Computed properties of Cu6P3As (R-3m)

This crystal was built from Zn6P3As (R-3m; itself made from Zn3P2 by substitution) by replacing Zn by Cu.

PBEsol: plane-wave DFT (VASP), gave the structure
PET-OMat-S: machine-learned potential, relaxed for itself

Computing times, on virtual CPUs of a shared server
Method | k-points | One run
PBEsol (VASP) | 5×5×5 | 2.9 min on 1 CPU
PET-OMat-S | n/a | under 1 s on 1 CPU
One run is the wall time to compute the 10-atom cell from scratch, at fixed geometry with those k-points, plus any analysis of its bands, orbitals and charges, which differs between methods.

A machine-learned potential finds that this structure, once disturbed, distorts and gains at least 59 meV per atom. The density of states is a broadened average over interpolated bands, and can be 20% or more from the value at the Fermi level itself. The formation energy's elemental references include orthorhombic P.

data_Cu6P3As
_symmetry_space_group_name_H-M 'R-3m'
_symmetry_Int_Tables_number 166
_cell_length_a 7.64
_cell_length_b 7.64
_cell_length_c 9.143
_cell_angle_alpha 90
_cell_angle_beta 90
_cell_angle_gamma 120
loop_
_atom_site_label
_atom_site_fract_x
_atom_site_fract_y
_atom_site_fract_z
P1 0 0.5 0.5
Cu1 0.1601 0.3203 0.0853
As1 0 0 0.5

Property | Method and value
Formation energy (eV/atom) | PBEsol gives 0.108, PET-OMat-S gives 0.111
Volume per atom (Å³) | PBEsol gives 15.40, PET-OMat-S gives 15.99
Bulk modulus (GPa) | PET-OMat-S gives 96
Density of states at E_F (states/eV per atom) | PBEsol gives 0.60

It has no band gap in PBEsol, and the states at the Fermi level are mainly Cu d and P p. With 7×7×7 k-points in place of 5×5×5, PBEsol gives a density of states at E_F of 0.47 states/eV per atom.

At 0 K, PET-OMat-S finds it unstable, with imaginary vibration in a supercell of 80 atoms (down to 56i cm⁻¹). In PBEsol it is unstable against its elements.